Computed properties of NbMo2Si6 (C2/m)

This crystal was modelled from NbW2Si6 (C2/m; itself made from WSi2 by substitution) by replacing W by Mo.

The geometry is from PBE (VASP, 500 eV cutoff) under symmetry constraints. Values from the machine-learned potential PET-MAD-S 1.6 follow a separate relaxation.

Computing times, on virtual CPUs of a shared server
Method | k-points | One run
PBE (VASP) | 10×10×4 | 4.1 min on 2 CPUs
PET-MAD-S 1.6 | n/a | under 1 s on 1 CPU
One run is the wall time to compute the 9-atom cell from scratch, at fixed geometry with those k-points, plus any analysis of its bands, orbitals and charges, which differs between methods.

The density of states is a broadened average over interpolated bands, and can be 20% or more from the value at the Fermi level itself.

data_NbMo2Si6
_symmetry_space_group_name_H-M 'C2/m'
_symmetry_Int_Tables_number 12
_cell_length_a 8.63
_cell_length_b 3.225
_cell_length_c 9.758
_cell_angle_alpha 90
_cell_angle_beta 112.05
_cell_angle_gamma 90
loop_
_atom_site_label
_atom_site_fract_x
_atom_site_fract_y
_atom_site_fract_z
Si1 0.666 0 0.2256
Si2 0.3344 0 0.1162
Si3 0.3344 0 0.4448
Nb1 0 0 0
Mo1 0.0011 0 0.3368

Property | Method and value
Formation energy (eV/atom) | PBE gives −0.478, PET-MAD-S 1.6 gives −0.451
Volume per atom (Å³) | PBE gives 13.98, PET-MAD-S 1.6 gives 13.68
Bulk modulus (GPa) | PET-MAD-S 1.6 gives 173
Density of states at E_F (states/eV per atom) | PBE gives 0.27

It has no band gap in PBE, and the states at the Fermi level are mainly Mo d and Nb d.

At 0 K, PET-MAD-S 1.6 finds no imaginary vibration in a supercell of 36 atoms.